Relaxed structures: Sb2SeTe2

Sheets with different numbers of (0001) layers were taken from layered Sb2SeTe2, stacked as in the bulk. Indices refer to the conventional cell of the ordered crystal (R-3m). Each sheet stands free in vacuum, and its atoms and in-plane lattice relaxed.

A sheet of Sb2SeTe2 (R-3m), 1 layer, relaxed in PBE+D3(BJ) (VASP):
5
Lattice="4.165 0 0 -2.0825 3.607 0 0 0 20.0354" pbc="T T F"
Te 2.082 1.202 6.479
Sb 0 0 8.234
Se 0 2.405 10.018
Sb 2.082 1.202 11.802
Te 0 0 13.557

A sheet of Sb2SeTe2 (R-3m), 2 layers, relaxed in PBE+D3(BJ) (VASP):
10
Lattice="4.1751 0 0 -2.0875 3.6157 0 0 0 29.8084" pbc="T T F"
Te 2.088 1.205 6.467
Sb 0 0 8.215
Se 0 2.41 9.993
Sb 2.088 1.205 11.767
Te 0 0 13.528
Te 0 2.41 16.281
Sb 2.088 1.205 18.041
Se 0 0 19.816
Sb 0 2.41 21.593
Te 2.088 1.205 23.341

A sheet of Sb2SeTe2 (R-3m), 3 layers, relaxed in PBE+D3(BJ) (VASP):
15
Lattice="4.1794 0 0 -2.0897 3.6195 0 0 0 39.5814" pbc="T T F"
Te 2.09 1.206 6.465
Sb 0 0 8.21
Se 0 2.413 9.987
Sb 2.09 1.206 11.756
Te 0 0 13.516
Te 0 2.413 16.264
Sb 2.09 1.206 18.019
Se 0 0 19.791
Sb 0 2.413 21.562
Te 2.09 1.206 23.318
Te 0 0 26.066
Sb 0 2.413 27.825
Se 2.09 1.206 29.595
Sb 0 0 31.371
Te 0 2.413 33.116
